Relaxed structures: GaAlN2

One point defect at a time was put into strained GaAlN2: N vacancy (next to 4 Al and 2 Ga); N vacancy (next to 2 Al and 4 Ga); Ga vacancy. The perfect cell has 32 atoms. Its lattice was held, and the atoms relaxed.

GaAlN2 (P4/mmm), under +0.8% of biaxial strain in the (001) plane, relaxed in PBEsol (VASP):
{"group": "P4/mmm", "cell": {"a": 2.951, "c": 4.114}, "sites": [["Al", "1c", 0.5, 0.5, 0], ["Ga", "1b", 0, 0, 0.5], ["N", "1a", 0, 0, 0], ["N", "1d", 0.5, 0.5, 0.5]]}

A neutral N vacancy (next to 4 Al and 2 Ga) in GaAlN2 (P4/mmm), under +0.8% of biaxial strain in the (001) plane, 32-atom cell, relaxed in PBEsol (VASP):
{"group": "I4mm", "cell": {"a": 8.346, "c": 8.229}, "sites": [["Al", "8d", 0, 0.2439, 0.5008], ["Al", "8d", 0, 0.2624, 0.0007], ["Ga", "2a", 0, 0, 0.2355], ["Ga", "2a", 0, 0, 0.7667], ["Ga", "4b", 0, 0.5, 0.2507], ["Ga", "8c", 0.25, 0.25, 0.7507], ["N", "2a", 0, 0, 0.5006], ["N", "4b", 0, 0.5, 0.0007], ["N", "8c", 0.2488, 0.2488, 0.0007], ["N", "8d", 0, 0.2501, 0.7527], ["N", "8d", 0, 0.2501, 0.2487]]}

A neutral N vacancy (next to 2 Al and 4 Ga) in GaAlN2 (P4/mmm), under +0.8% of biaxial strain in the (001) plane, 32-atom cell, relaxed in PBEsol (VASP):
{"group": "I4/mmm", "cell": {"a": 8.346, "c": 8.229}, "sites": [["Al", "4d", 0, 0.5, 0.25], ["Al", "4e", 0, 0, 0.2624], ["Al", "8f", 0.25, 0.25, 0.25], ["Ga", "8i", 0, 0.2458, 0], ["Ga", "8j", 0, 0.2528, 0.5], ["N", "2b", 0, 0, 0.5], ["N", "4c", 0, 0.5, 0], ["N", "8h", 0.25, 0.25, 0], ["N", "16n", 0, 0.2477, 0.2495]]}

A neutral Ga vacancy in GaAlN2 (P4/mmm), under +0.8% of biaxial strain in the (001) plane, 32-atom cell, spin-polarized, relaxed in PBEsol (VASP):
{"group": "I4/mmm", "cell": {"a": 8.346, "c": 8.229}, "sites": [["Al", "16n", 0, 0.2454, 0.2536], ["Ga", "2a", 0, 0, 0], ["Ga", "4c", 0, 0.5, 0], ["Ga", "8h", 0.2438, 0.2438, 0.5], ["N", "4d", 0, 0.5, 0.25], ["N", "4e", 0, 0, 0.2419], ["N", "8f", 0.25, 0.25, 0.25], ["N", "8i", 0, 0.2497, 0], ["N", "8j", 0, 0.2621, 0.5]]}
